Crystal record: CrFe4 (I4/mmm)

This crystal was modelled from MoFe4 (I4/mmm) by replacing Mo by W, then replacing W by Cr.

How was it computed?
Structure relaxed by r2SCAN in our DFT code. Relaxed separately: PBEsol (our DFT code) and the machine-learned potential PET-OMat-S.

Computing times, on virtual CPUs of a shared AMD EPYC server
Method | k-points | One run
r2SCAN (our DFT code) | 13×13×13 | 2.5 min on 1 CPU
PBEsol (our DFT code) | 13×13×13 | 73 s on 1 CPU
TM (VASP) | 13×13×13 | not given
SCAN (VASP) | 13×13×13 | not given
PET-OMat-S | n/a | under 1 s on 1 CPU
PBEsol+DMFT (w2dynamics) | 14×14×14 | not given
One run is the wall time to compute the 5-atom cell from scratch, at fixed geometry with those k-points, plus any analysis of its bands, orbitals and charges, which differs between methods. DMFT's k-points and times are for primitive cells, which can have fewer atoms, and one run covers its bands and all the iterations of its loop.

r2SCAN tends to overstate a metal's moments. The density of states is a broadened average over interpolated bands, and can be 20% or more from the value at the Fermi level itself. The spins were started parallel, and another order may lie lower.

Where are the atoms?
data_CrFe4
_symmetry_space_group_name_H-M 'I4/mmm'
_symmetry_Int_Tables_number 139
_cell_length_a 2.884
_cell_length_b 2.884
_cell_length_c 14.268
_cell_angle_alpha 90
_cell_angle_beta 90
_cell_angle_gamma 90
loop_
_atom_site_label
_atom_site_fract_x
_atom_site_fract_y
_atom_site_fract_z
Fe1 0 0 0.2001
Fe2 0 0 0.3986
Cr1 0 0 0

What does the calculation predict?
Formation energy (eV/atom): PBEsol gives 0.042, PET-OMat-S gives 0.041
Spin moment per atom (μB): PBEsol gives 1.61
Volume per atom (Å³): PBEsol gives 10.95, PET-OMat-S gives 11.40
Bulk modulus (GPa): PBEsol gives 223, PET-OMat-S gives 141
Density of states at E_F (states/eV per atom): PBEsol gives 0.89
Shear modulus (GPa): PBEsol gives 103, PET-OMat-S gives 80
Debye temperature from elasticity (K): PBEsol gives 526, PET-OMat-S gives 465
Highest phonon at Γ (cm⁻¹): PBEsol gives 315, PET-OMat-S gives 295

The hybrid HISS in our DFT code has no result, as its electronic state failed the program's own checks. Dynamical mean-field theory (PBEsol+DMFT in w2dynamics; U = 4.5 eV and J = 0.7 eV on Cr d; U = 6.6 eV and J = 0.82 eV on Fe d) describes the paramagnet at 600 K. Such results depend on U and J. The paramagnet is a bad metal, in which d electrons of Fe scatter too strongly to form quasiparticles, so it has no mass enhancement. It has unscreened d moments of up to 1.9 μB.

What is known of its stability?
At 0 K, r2SCAN finds no imaginary vibration at the zone centre. In r2SCAN it is unstable against its elements.